Orthorhombic La3Zn2Si from first principles

This crystal was derived from La3Zn2Ga (Cmmm) by replacing Ga by Si.

Method
Structure relaxed by PBEsol in a DFT program. Relaxed separately: the hybrid HSE06.

Computing times, on virtual CPUs of a shared AMD EPYC server
Method | k-points | One run
PBEsol | 8×8×10 | 66 s on 1 CPU
r2SCAN | 8×8×10 | 78 s on 1 CPU
HSE06 | 7×7×8 | 48 s on 6 CPUs
One run is the wall time to compute the 6-atom cell from scratch, at fixed geometry with those k-points, plus any analysis of its bands, orbitals and charges, which differs between methods.

The plasma energy is the unscreened one, from the bands' slopes on the Fermi surface, which was sampled on a fine grid of its own, and not on the k-mesh. It is not the plasmon's energy, which is shifted by transitions between bands. Among metals that have been measured, Drude fits to optical data mostly come within 10% of such values for simple and noble metals. They are up to about 40% lower for transition metals and their compounds, and lower still for strongly correlated ones. The mean over directions is a root mean square. The resistivity is only the part that phonons cause in a perfect, ordered crystal, by the Boltzmann equation with harmonic phonons and no thermal expansion. In tests, half of 74 compounds measured 1.1 to 2 times r2SCAN's value, or 1.2 to 2.1 times PBEsol's, in part from their defects. A quarter measured more, carbides often several times as much, and a few about a third less than was computed. With a mean free path under about 3 nm a real metal's resistivity begins to saturate. That is left out, and may be why PBEsol puts titanium's and vanadium's about 25% high. The mean over directions is the inverse of the mean conductivity, and is near a polycrystal's value. HSE06 tends to make a metal's bands too wide and its moments too large, so a GGA is often nearer to measurement.

Structure
The crystal is orthorhombic, Cmmm (No. 65), with a = 5.208 Å, b = 15.794 Å, c = 3.623 Å. Its sites are Zn 4j (0, 0.1779, 1/2); Si 2c (0, 1/2, 1/2); La 2a (0, 0, 0), 4i (0, 0.3406, 0).

Properties
Method | Formation energy (eV/atom) | Volume per atom (Å³) | Resistivity from phonons at 300 K (mean over directions), in μΩ cm | Drude plasma energy (mean over directions), in eV
PBEsol | −0.395 | 24.83 | 105 | 3.00
HSE06 | −0.451 | 26.42 | n/a | n/a

It has no band gap in PBEsol. It has none in HSE06 either.

Stability
At 0 K, PBEsol finds no imaginary vibration in a supercell of 96 atoms, though r2SCAN in a DFT program finds an imaginary vibration in a supercell of 96 atoms, which may only come from too few k-points.